Relaxed structures: Sc2TiO5

Films of Sc2TiO5 with (001) faces were cut to different thicknesses. Each has the bulk's composition, and bare surfaces. Indices refer to the conventional cell of the ordered crystal (Cmcm). The in-plane lattice was held at the bulk's, and all atoms relaxed.

The (001) surface of Sc2TiO5 (Cmcm), 5.0 Å film, relaxed in HSE06:
8
Lattice="3.8642 0 0 -1.9321 5.1196 0 0 0 16.7157" pbc="T T F"
O 0 3.171 6.635
Sc 1.932 3.681 6.716
O 0 0.464 7.054
Ti 0 1.678 8.358
O 1.932 2.404 8.358
O 0 0.464 9.661
Sc 1.932 3.681 9.999
O 0 3.171 10.08

The (001) surface of Sc2TiO5 (Cmcm), 5.0 Å film, relaxed in PBEsol:
8
Lattice="3.8582 0 0 -1.9291 5.1114 0 0 0 16.7157" pbc="T T F"
O 0 3.155 6.652
Sc 1.929 3.676 6.725
O 0 0.461 7.049
Ti 0 1.696 8.358
O 1.929 2.404 8.358
O 0 0.461 9.667
Sc 1.929 3.676 9.991
O 0 3.155 10.063

The (001) surface of Sc2TiO5 (Cmcm), 5.0 Å film, relaxed in r2SCAN:
8
Lattice="3.8715 0 0 -1.9358 5.1282 0 0 0 16.7157" pbc="T T F"
O 0 3.171 6.645
Sc 1.936 3.688 6.714
O 0 0.463 7.047
Ti 0 1.694 8.358
O 1.936 2.408 8.358
O 0 0.463 9.669
Sc 1.936 3.688 10.001
O 0 3.171 10.071

The (001) surface of Sc2TiO5 (Cmcm), 5.0 Å film, relaxed in r2SCAN+D3(BJ):
8
Lattice="3.8632 0 0 -1.9316 5.1134 0 0 0 16.7157" pbc="T T F"
O 0 3.159 6.641
Sc 1.932 3.676 6.711
O 0 0.463 7.046
Ti 0 1.691 8.358
O 1.932 2.403 8.358
O 0 0.463 9.67
Sc 1.932 3.676 10.004
O 0 3.159 10.075

The (001) surface of Sc2TiO5 (Cmcm), 15.0 Å film, relaxed in HSE06:
24
Lattice="3.8642 0 0 -1.9321 5.1196 0 0 0 26.7276" pbc="T T F"
O 0 1.017 6.758
O 0 3.706 7.27
Sc 1.932 4.329 7.432
Ti 0 2.04 8.158
O 1.932 2.406 8.42
O 0 0.128 9.328
O 0 2.78 10.147
Sc 1.932 3.406 10.294
Sc 0 1.183 11.455
O 1.932 1.759 11.738
O 1.932 4.369 12.077
O 0 2.415 13.364
Ti 1.932 3.008 13.364
O 1.932 4.369 14.651
O 1.932 1.759 14.989
Sc 0 1.183 15.272
Sc 1.932 3.406 16.434
O 0 2.78 16.581
O 0 0.128 17.4
O 1.932 2.406 18.308
Ti 0 2.04 18.57
Sc 1.932 4.329 19.296
O 0 3.706 19.458
O 0 1.017 19.97

The (001) surface of Sc2TiO5 (Cmcm), 15.0 Å film, relaxed in PBEsol:
24
Lattice="3.8582 0 0 -1.9291 5.1114 0 0 0 26.7276" pbc="T T F"
O 0 1.029 6.767
O 0 3.729 7.288
Sc 1.929 4.347 7.469
Ti 0 2.065 8.173
O 1.929 2.406 8.433
O 0 0.128 9.355
O 0 2.779 10.16
Sc 1.929 3.39 10.313
Sc 0 1.16 11.444
O 1.929 1.735 11.729
O 1.929 4.351 12.087
O 0 2.374 13.364
Ti 1.929 2.965 13.364
O 1.929 4.351 14.641
O 1.929 1.735 14.999
Sc 0 1.16 15.283
Sc 1.929 3.39 16.414
O 0 2.779 16.568
O 0 0.128 17.372
O 1.929 2.406 18.294
Ti 0 2.065 18.554
Sc 1.929 4.347 19.258
O 0 3.729 19.44
O 0 1.029 19.961

The (001) surface of Sc2TiO5 (Cmcm), 15.0 Å film, relaxed in r2SCAN:
24
Lattice="3.8715 0 0 -1.9358 5.1282 0 0 0 26.7276" pbc="T T F"
O 0 1.023 6.74
O 0 3.726 7.263
Sc 1.936 4.345 7.427
Ti 0 2.051 8.152
O 1.936 2.407 8.413
O 0 0.134 9.327
O 0 2.793 10.144
Sc 1.936 3.41 10.293
Sc 0 1.176 11.443
O 1.936 1.75 11.727
O 1.936 4.373 12.077
O 0 2.404 13.364
Ti 1.936 2.996 13.364
O 1.936 4.373 14.651
O 1.936 1.75 15.001
Sc 0 1.176 15.285
Sc 1.936 3.41 16.435
O 0 2.793 16.583
O 0 0.134 17.401
O 1.936 2.407 18.315
Ti 0 2.051 18.575
Sc 1.936 4.345 19.301
O 0 3.726 19.464
O 0 1.023 19.988

The (001) surface of Sc2TiO5 (Cmcm), 15.0 Å film, relaxed in r2SCAN+D3(BJ):
24
Lattice="3.8632 0 0 -1.9316 5.1134 0 0 0 26.7276" pbc="T T F"
O 0 1.014 6.748
O 0 3.708 7.274
Sc 1.932 4.322 7.429
Ti 0 2.03 8.17
O 1.932 2.392 8.429
O 0 0.142 9.331
O 0 2.794 10.155
Sc 1.932 3.407 10.299
Sc 0 1.179 11.45
O 1.932 1.748 11.731
O 1.932 4.367 12.081
O 0 2.402 13.364
Ti 1.932 2.991 13.364
O 1.932 4.367 14.647
O 1.932 1.748 14.996
Sc 0 1.179 15.277
Sc 1.932 3.407 16.429
O 0 2.794 16.572
O 0 0.142 17.397
O 1.932 2.392 18.299
Ti 0 2.03 18.558
Sc 1.932 4.322 19.298
O 0 3.708 19.454
O 0 1.014 19.98

The (001) surface of Sc2TiO5 (Cmcm), 20.0 Å film, relaxed in HSE06:
32
Lattice="3.8642 0 0 -1.9321 5.1196 0 0 0 31.7336" pbc="T T F"
O 0 1.383 6.77
O 0 4.082 7.277
Sc 1.932 4.703 7.461
Ti 0 2.425 8.155
O 1.932 2.768 8.417
O 0 0.468 9.36
O 0 3.122 10.141
Sc 1.932 3.729 10.316
Sc 0 1.492 11.417
O 1.932 2.07 11.714
O 1.932 4.692 12.1
O 0 2.715 13.348
Ti 1.932 3.311 13.377
O 1.932 4.611 14.679
O 1.932 2.068 15.013
Sc 0 1.455 15.191
Sc 1.932 3.665 16.543
O 0 3.052 16.72
O 0 0.509 17.055
Ti 0 1.808 18.357
O 1.932 2.404 18.385
O 0 0.428 19.634
O 0 3.049 20.019
Sc 1.932 3.628 20.317
Sc 0 1.391 21.418
O 1.932 1.998 21.593
O 1.932 4.652 22.373
O 0 2.352 23.316
Ti 1.932 2.695 23.579
Sc 0 0.416 24.273
O 1.932 1.038 24.457
O 1.932 3.737 24.964

The (001) surface of Sc2TiO5 (Cmcm), 20.0 Å film, relaxed in PBEsol:
32
Lattice="3.8582 0 0 -1.9291 5.1114 0 0 0 31.7336" pbc="T T F"
O 0 1.404 6.784
O 0 4.115 7.299
Sc 1.929 4.731 7.5
Ti 0 2.457 8.177
O 1.929 2.781 8.437
O 0 0.483 9.388
O 0 3.136 10.162
Sc 1.929 3.73 10.34
Sc 0 1.489 11.415
O 1.929 2.067 11.714
O 1.929 4.694 12.116
O 0 2.698 13.35
Ti 1.929 3.289 13.383
O 1.929 4.606 14.683
O 1.929 2.06 15.024
Sc 0 1.45 15.196
Sc 1.929 3.662 16.538
O 0 3.052 16.709
O 0 0.505 17.05
Ti 0 1.823 18.351
O 1.929 2.414 18.383
O 0 0.418 19.618
O 0 3.045 20.02
Sc 1.929 3.622 20.318
Sc 0 1.382 21.393
O 1.929 1.975 21.572
O 1.929 4.629 22.346
O 0 2.331 23.297
Ti 1.929 2.655 23.556
Sc 0 0.381 24.234
O 1.929 0.997 24.434
O 1.929 3.708 24.95

The (001) surface of Sc2TiO5 (Cmcm), 20.0 Å film, relaxed in r2SCAN:
32
Lattice="3.8715 0 0 -1.9358 5.1282 0 0 0 31.7336" pbc="T T F"
O 0 1.39 6.744
O 0 4.101 7.262
Sc 1.936 4.72 7.444
Ti 0 2.434 8.145
O 1.936 2.772 8.406
O 0 0.481 9.346
O 0 3.143 10.134
Sc 1.936 3.743 10.306
Sc 0 1.496 11.401
O 1.936 2.072 11.697
O 1.936 4.706 12.093
O 0 2.714 13.339
Ti 1.936 3.309 13.37
O 1.936 4.619 14.677
O 1.936 2.065 15.016
Sc 0 1.455 15.189
Sc 1.936 3.673 16.545
O 0 3.063 16.718
O 0 0.509 17.056
Ti 0 1.819 18.363
O 1.936 2.414 18.394
O 0 0.422 19.64
O 0 3.056 20.036
Sc 1.936 3.632 20.332
Sc 0 1.386 21.427
O 1.936 1.985 21.6
O 1.936 4.647 22.387
O 0 2.356 23.328
Ti 1.936 2.694 23.589
Sc 0 0.409 24.29
O 1.936 1.027 24.471
O 1.936 3.738 24.99

The (001) surface of Sc2TiO5 (Cmcm), 20.0 Å film, relaxed in r2SCAN+D3(BJ):
32
Lattice="3.8632 0 0 -1.9316 5.1134 0 0 0 31.7336" pbc="T T F"
O 0 1.37 6.756
O 0 4.071 7.279
Sc 1.932 4.684 7.452
Ti 0 2.401 8.167
O 1.932 2.745 8.428
O 0 0.477 9.355
O 0 3.134 10.151
Sc 1.932 3.731 10.319
Sc 0 1.492 11.417
O 1.932 2.061 11.71
O 1.932 4.692 12.104
O 0 2.705 13.346
Ti 1.932 3.296 13.376
O 1.932 4.606 14.68
O 1.932 2.056 15.019
Sc 0 1.449 15.19
Sc 1.932 3.664 16.544
O 0 3.058 16.715
O 0 0.507 17.054
Ti 0 1.818 18.357
O 1.932 2.408 18.388
O 0 0.421 19.63
O 0 3.052 20.024
Sc 1.932 3.622 20.316
Sc 0 1.383 21.415
O 1.932 1.979 21.582
O 1.932 4.636 22.378
O 0 2.368 23.305
Ti 1.932 2.712 23.566
Sc 0 0.429 24.282
O 1.932 1.043 24.455
O 1.932 3.743 24.977
